Relaxed structures: ZnTe

Films of ZnTe with (11-20) faces were cut to different thicknesses. Each has the bulk's composition, and bare surfaces. The in-plane lattice was held at the bulk's, and all atoms relaxed.

The (11-20) surface of ZnTe (P63mc), 10.7 Å film, relaxed in PBEsol (Quantum ESPRESSO):
20
Lattice="7.045 0 0 0 7.4098 0 0 0 21.5642" pbc="T T F"
Te 4.409 1.351 6.321
Te 0.887 6.059 6.321
Zn 6.811 0.832 7.044
Zn 3.288 6.578 7.044
Zn 3.604 2.403 8.571
Te 0.953 2.496 8.64
Te 4.475 4.914 8.64
Zn 0.081 5.007 8.571
Zn 0.077 1.248 10.782
Te 4.475 1.241 10.782
Te 0.953 6.168 10.782
Zn 3.599 6.162 10.782
Te 0.953 2.496 12.924
Te 4.475 4.914 12.924
Zn 3.604 2.403 12.993
Zn 0.081 5.007 12.993
Zn 6.811 0.832 14.52
Zn 3.288 6.578 14.52
Te 4.409 1.351 15.244
Te 0.887 6.059 15.244

The (11-20) surface of ZnTe (P63mc), 12.8 Å film, relaxed in PBEsol (Quantum ESPRESSO):
24
Lattice="7.045 0 0 0 7.4098 0 0 0 23.7053" pbc="T T F"
Te 4.405 1.342 6.307
Te 0.882 6.067 6.307
Zn 6.804 0.835 7.053
Zn 3.282 6.575 7.053
Zn 3.588 2.411 8.542
Zn 0.066 4.999 8.542
Te 0.939 2.493 8.661
Te 4.461 4.916 8.661
Te 4.462 1.238 10.747
Te 0.94 6.172 10.747
Zn 0.056 1.243 10.813
Zn 3.579 6.167 10.813
Zn 3.579 2.462 12.892
Zn 0.056 4.948 12.892
Te 0.94 2.467 12.958
Te 4.462 4.943 12.958
Te 4.461 1.211 15.044
Te 0.939 6.198 15.044
Zn 0.066 1.294 15.163
Zn 3.588 6.116 15.163
Zn 3.282 2.87 16.652
Zn 6.804 4.54 16.652
Te 0.882 2.363 17.399
Te 4.405 5.047 17.399
